Relaxed structures: Ga3As2Sb

Films of Ga3As2Sb with (010) faces were cut to different thicknesses. Each has the bulk's composition, and bare surfaces. Indices refer to the conventional cell of the ordered crystal (Imm2). On the cubic axes of the simpler crystal in which As and Sb aren't told apart, (010) is of the type {110}. The in-plane lattice was held at the bulk's, and all atoms relaxed.

Ga3As2Sb (Imm2), relaxed in PBEsol (VASP):
{"group": "Imm2", "cell": {"a": 4.116, "b": 12.325, "c": 5.801}, "sites": [["As", "4d", 0, 0.3317, 0.2504], ["Ga", "2b", 0, 0.5, 0.0235], ["Ga", "4d", 0, 0.1753, 0.9883], ["Sb", "2a", 0, 0, 0.2491]]}

The (010) surface of Ga3As2Sb (Imm2), 6.2 Å film, relaxed in PBEsol (VASP):
6
Lattice="4.1162 0 0 0 5.8004 0 0 0 17.3223" pbc="T T F"
As 0 4.406 6.37
Ga 2.058 3.194 6.943
Sb 2.058 1.21 8.661
Ga 0 5.341 8.661
Ga 2.058 3.194 10.379
As 0 4.406 10.953

The (010) surface of Ga3As2Sb (Imm2), 12.4 Å film, relaxed in PBEsol (VASP):
12
Lattice="4.1162 0 0 0 5.8004 0 0 0 23.5057" pbc="T T F"
As 0 4.462 6.347
Ga 2.058 3.287 6.987
Ga 0 5.535 8.572
Sb 2.058 1.331 8.719
As 0 4.259 10.698
Ga 2.058 2.877 10.878
Ga 0 5.777 12.627
As 2.058 1.358 12.808
Sb 0 4.231 14.787
Ga 2.058 2.635 14.934
Ga 0 0.387 16.519
As 2.058 1.562 17.159

The (010) surface of Ga3As2Sb (Imm2), 18.6 Å film, relaxed in PBEsol (VASP):
18
Lattice="4.1162 0 0 0 5.8004 0 0 0 29.689" pbc="T T F"
As 0 4.503 6.365
Ga 2.058 3.322 6.987
Ga 0 5.565 8.597
Sb 2.058 1.362 8.711
As 0 4.292 10.725
Ga 2.058 2.909 10.862
Ga 0 5.799 12.671
As 2.058 1.379 12.777
Ga 2.058 2.7 14.845
Sb 0 4.292 14.845
As 2.058 1.379 16.912
Ga 0 5.799 17.018
Ga 2.058 2.909 18.827
As 0 4.292 18.964
Sb 2.058 1.362 20.978
Ga 0 5.565 21.092
Ga 2.058 3.322 22.702
As 0 4.503 23.324
